ZnGe3C2 (P3m1)

This crystal was modelled from SnGe3C2 (P3m1; itself made from Ge by substitution) by replacing Sn by Pb, then replacing Pb by Zn.

Structure relaxed by r2SCAN in the program VASP. Also run on that structure: RPA@r2SCAN (VASP). Relaxed separately: the machine-learned potential PET-MAD-S 1.6 and SG4 (VASP).

Computing times, on virtual CPUs of a shared AMD EPYC server
Method | k-points | One run
r2SCAN (VASP) | 11×11×4 | not given
r2SCAN (GPAW) | 11×11×4 | 2.6 min on 2 CPUs
SG4 (VASP) | 11×11×4 | not given
HSE06 (VASP) | 10×10×4 | not given
RPA@r2SCAN (VASP) | n/a | not given
PET-MAD-S 1.6 | n/a | under 1 s on 1 CPU
One run is the wall time to compute the 6-atom cell from scratch, at fixed geometry with those k-points, plus any analysis of its bands, orbitals and charges, which differs between methods. HSE06 (VASP) takes its exact exchange from every second k-point along each axis. The RPA's time for a cell covers about twenty starts of its program, on the primitive cell and several k-meshes, which count as one run.

In a related crystal, the density of states at E_F still moved on a denser k-mesh. The formation energy's elemental references include diamond-cubic C. The RPA's numerical error is about 5 meV per atom in a crystal with a clear gap and 15 in one without, or at times three times that, so it doesn't resolve smaller differences. SG4 is a GGA for solids, built on the semiclassical atom's expansion to fourth order. The density of states is a broadened average over interpolated bands, and can be 20% or more from the value at the Fermi level itself.

The crystal is trigonal (P3m1). Its primitive cell in extended XYZ format, in Å:
6
Lattice="0 -2.9953 1.7294 0 2.9953 1.7294 -8.9557 0 0" pbc="T T T"
C -2.203 0 0
C -5.98 0.998 1.729
Ge -0.276 0 0
Ge -2.913 -0.998 1.729
Ge -7.822 0.998 1.729
Zn -5.433 -0.998 1.729

Method | Formation energy (eV/atom) | Volume per atom (Å³) | Bulk modulus (GPa) | Density of states at E_F (states/eV per atom)
r2SCAN | 0.764 | 15.46 | n/a | 0.34
RPA@r2SCAN | 0.798 | n/a | n/a | n/a
PET-MAD-S 1.6 | 0.782 | 15.30 | 96 | n/a
SG4 | 0.780 | 15.08 | n/a | 0.33

It has no band gap in r2SCAN, and the states at the Fermi level are mainly Ge p and C p. It has none in HSE06 either.

At 0 K, PET-MAD-S 1.6 finds no imaginary vibration in a supercell of 24 atoms. In r2SCAN it is unstable against its elements.